Monoclinic CdSnAsP from first principles

This crystal was built from ZnSnAs2 (I-42d) by replacing 50% of the As by P in an ordered pattern, then replacing Zn by Cd.

Method
r2SCAN: meta-GGA DFT (our DFT code), gave the structure
PBE0: hybrid DFT (PySCF), at the r2SCAN geometry
PBEsol: plane-wave DFT (our DFT code), relaxed for itself
PET-OMat-S: machine-learned potential, relaxed for itself

Computing times, on virtual CPUs of a shared Intel Xeon (Granite Rapids) server
Method | k-points | One run
r2SCAN (our DFT code) | 5×5×5 | 1.8 min on 2 CPUs
r2SCAN (VASP) | 5×5×5 | not given
PBEsol (our DFT code) | 5×5×5 | 2.5 min on 1 CPU
mBJ (VASP) | 5×5×5 | not given
PBE0 (PySCF) | 3×3×3 | not given
PET-OMat-S | n/a | under 1 s on 1 CPU
One run is the wall time to compute the 8-atom cell from scratch, at fixed geometry with those k-points, plus any analysis of its bands, orbitals and charges, which differs between methods.

The formation energy's elemental references include orthorhombic P.

Properties
Property | Method and value
Band gap (eV) | r2SCAN gives 0.35, PBE0 gives 1.23, PBEsol gives 0.00
Formation energy (eV/atom) | r2SCAN gives −0.190, PBEsol gives −0.090, PET-OMat-S gives −0.115
Volume per atom (Å³) | r2SCAN gives 26.89, PBEsol gives 26.45, PET-OMat-S gives 27.84
Bulk modulus (GPa) | r2SCAN gives 60, PBEsol gives 59, PET-OMat-S gives 48
Harmonic-mean electron mass (m_e) | r2SCAN gives 0.035
Harmonic-mean hole mass (m_e) | r2SCAN gives 0.08

In r2SCAN the gap is direct; the valence edge is mainly As p and P p.

Stability
At 0 K, PBEsol finds no imaginary vibration at the zone centre.

Structure
{"space_group": "Cc (No. 9)", "abc_angstrom": [8.537, 8.539, 7.262], "angles": [90, 125.65, 90], "sites": [["Cd", "4a", 0.1313, 0.135, 0.5003], ["P", "4a", 0.0021, 0.3808, 0.2492], ["As", "4a", 0.4968, 0.375, 0.2507], ["Sn", "4a", 0.1198, 0.622, 0.4998]]}

Cd has 2 As at 2.66 to 2.67 and 2 P at 2.57 to 2.58 Å; Sn has 2 As at 2.61 to 2.62 and 2 P at 2.53 to 2.54 Å.